Relaxed structures: MoVS4

Biaxial strain was applied to MoVS4 in the (0001) plane. Positive strain is tensile. The atoms and the rest of the lattice relaxed, so that the only stress is the imposed one.

MoVS4 (P-6m2), -0.8% biaxial strain in the (0001) plane, spin-polarized, relaxed in PBE+D3(BJ):
{"group": "P-6m2", "cell": {"a": 3.119, "c": 11.857}, "sites": [["Mo", "1c", "1/3", "2/3", 0], ["S", "2g", 0, 0, 0.1328], ["S", "2h", "1/3", "2/3", 0.3746], ["V", "1b", 0, 0, 0.5]]}

MoVS4 (P-6m2), -1.6% biaxial strain in the (0001) plane, spin-polarized, relaxed in PBE+D3(BJ):
{"group": "P-6m2", "cell": {"a": 3.094, "c": 11.895}, "sites": [["Mo", "1c", "1/3", "2/3", 0], ["S", "2g", 0, 0, 0.1331], ["S", "2h", "1/3", "2/3", 0.3744], ["V", "1b", 0, 0, 0.5]]}

MoVS4 (P-6m2), -2.4% biaxial strain in the (0001) plane, spin-polarized, relaxed in PBE+D3(BJ):
{"group": "P-6m2", "cell": {"a": 3.069, "c": 11.933}, "sites": [["Mo", "1c", "1/3", "2/3", 0], ["S", "2g", 0, 0, 0.1335], ["S", "2h", "1/3", "2/3", 0.3742], ["V", "1b", 0, 0, 0.5]]}

MoVS4 (P-6m2), -2.4% biaxial strain in the (0001) plane, other dimensions held, spin-polarized, relaxed in PBE+D3(BJ):
{"group": "P-6m2", "cell": {"a": 3.069, "c": 11.822}, "sites": [["Mo", "1c", "1/3", "2/3", 0], ["S", "2g", 0, 0, 0.1346], ["S", "2h", "1/3", "2/3", 0.3733], ["V", "1b", 0, 0, 0.5]]}
